Magnetic moments of CoNi2OF4 (Cmc21)

The starting structure is that of Li2VOF4 (Cmc21), with V replaced by Co, and Li replaced by Ni.

Method
VASP relaxed the atoms and the lattice in PBE+U, with PBE PAW potentials (O, F, Co, Ni_pv), a 520 eV cutoff, Gaussian smearing of 0.05 eV, U = 3.32 eV on Co d, U = 6.2 eV on Ni d and 6×6×2 k-points along the computed cell's own vectors. r2SCAN was run once at that geometry, with no U, from the same starting spins. The spins are collinear and spin–orbit coupling is left out, so no moment has an orbital part. An atom's moment is the part within a sphere round it, so the atoms' moments needn't add up to the cell's. In a test, such moments on V to Ni lay typically 0.2 to 0.4 μB from measured ordered moments. In a test, a search of spin orders like the one below ended with antiparallel spins for three in four known antiferromagnets, and with parallel ones for seven in eight ferromagnets.

Computing times, on virtual CPUs of a shared server
Method | k-points | Work | Runs | Total CPU time
PBE+U (VASP) | 6×6×2 | 1 cell of 16 atoms, relaxed | 8 | 8.2 h
r2SCAN (VASP) | 6×6×2 | 1 cell of 16 atoms, fixed geometry | 1 | 2.2 h
A total includes any relaxation, mostly from another method's geometry, and further runs for band edges, spin states, other properties or references, whose cells and meshes can differ.

The PBE+U formation energy is against the pure elements, each relaxed by the same method but with no U on Co or Ni. It includes the fitted corrections of Wang et al. (2021) that the Materials Project uses: −0.687 eV for each O, −0.462 eV for each F, −1.638 eV for each Co and −2.541 eV for each Ni. In a test on known compounds, such values lay typically 0.05 eV per atom from measured enthalpies, and over 0.18 in one case of ten. It doesn't show whether the crystal is stable against other compounds.

Structure
The crystal is orthorhombic, Cmc21 (No. 36), with a = 3.891 Å, b = 10.094 Å, c = 10.287 Å. These and the sites are of the conventional cell, and the computed one has 16 atoms.

Element | Site | Position | Spin moment in PBE+U (μB) | Spin moment in r2SCAN (μB)
O | 4a | 0, 0.2080, 0.5725 | 0.08 | 0.12
F | 4a | 0, 0.5359, 0.1205 | 0.03 | 0.04
F | 4a | 0, 0.5557, 0.3827 | 0.03 | 0.04
F | 4a | 0, 0.1661, 0.9118 | 0.04 | 0.06
F | 4a | 0, 0.2463, 0.2656 | −0.01 | −0.02
Co | 4a | 0, 0.3472, 0.0586 | 2.76 | 2.73
Ni | 4a | 0, 0.3610, 0.4474 | 1.82 | 1.72
Ni | 4a | 0, 0.6929, 0.2408 | −1.82 | −1.72

Results
Property | Method and value
Net spin moment of the 16-atom cell | PBE+U gives 6.00 μB, r2SCAN gives 6.01 μB
Formation energy | PBE+U gives −1.992 eV/atom
Volume | PBE+U gives 12.63 Å³ per atom

In PBE+U the state given has antiparallel spins that don't cancel, and a gap at the computed k-points. Its spins started with sizes of 4 μB on Co and 3 μB on Ni. The crystal was first relaxed from a start with parallel spins, and two other patterns of signs were then tried at that geometry. The lower lay 10 meV per atom of Co or Ni below the first state, so it was relaxed in its turn and is the one given. The first had parallel spins, with a net moment of 14.00 μB for this cell. An order that wasn't tried may lie lower. The relaxation kept the symmetry of the atoms and their starting spins. Any distortions of under 0.02 Å were then averaged out.